Crystal record: Sc3TaO7 (C2221)

This crystal was derived from Y3TaO7 (C2221) by replacing Y by Sc.

How was it computed?
The geometry is from PBEsol (VASP, 520 eV cutoff) under symmetry constraints. Single-point runs followed with r2SCAN (VASP). Values from the machine-learned potential MACE-MPA-0 follow a separate relaxation.

Computing times, on virtual CPUs of a shared server
Method | k-points | One run
PBEsol (VASP) | 3×3×3 | 5.5 min on 1 CPU
r2SCAN (VASP) | 3×3×3 | 5.8 min on 2 CPUs
MACE-MPA-0 | n/a | 1.2 s on 1 CPU
One run is the wall time to compute the 22-atom cell from scratch, at fixed geometry with those k-points, plus any analysis of its bands, orbitals and charges, which differs between methods.

In PBEsol, the conduction edge lies off the points of symmetry and was only roughly located, which at times puts the electron mass 10% or more off.

Where are the atoms?
data_Sc3TaO7
_symmetry_space_group_name_H-M 'C2221'
_symmetry_Int_Tables_number 20
_cell_length_a 7.205
_cell_length_b 9.991
_cell_length_c 7.065
_cell_angle_alpha 90
_cell_angle_beta 90
_cell_angle_gamma 90
loop_
_atom_site_label
_atom_site_fract_x
_atom_site_fract_y
_atom_site_fract_z
O1 0 0.0849 0.75
O2 0 0.6445 0.25
O3 0 0.3741 0.25
O4 0.2162 0.1255 0.0257
O5 0.1805 0.1332 0.4407
Sc1 0.2701 0.2657 0.2384
Sc2 0.4539 0 0
Ta1 0.9976 0 0

Ta has 6 O at 1.90 to 2.02 Å.

What does the calculation predict?
Property | Method and value
Band gap (eV) | PBEsol gives 3.38, r2SCAN gives 3.89
Formation energy (eV/atom) | PBEsol gives −3.368, MACE-MPA-0 gives −3.427
Volume per atom (Å³) | PBEsol gives 11.56, MACE-MPA-0 gives 11.98
Harmonic-mean electron mass (m_e) | PBEsol gives 1.512
Harmonic-mean hole mass (m_e) | PBEsol gives 1.87

In PBEsol the gap is indirect; the valence edge is mainly O p; the conduction edge is mainly Ta d and Sc d.

What is known of its stability?
At 0 K, MACE-MPA-0 finds it unstable, with imaginary vibration at the zone centre (down to 87i cm⁻¹).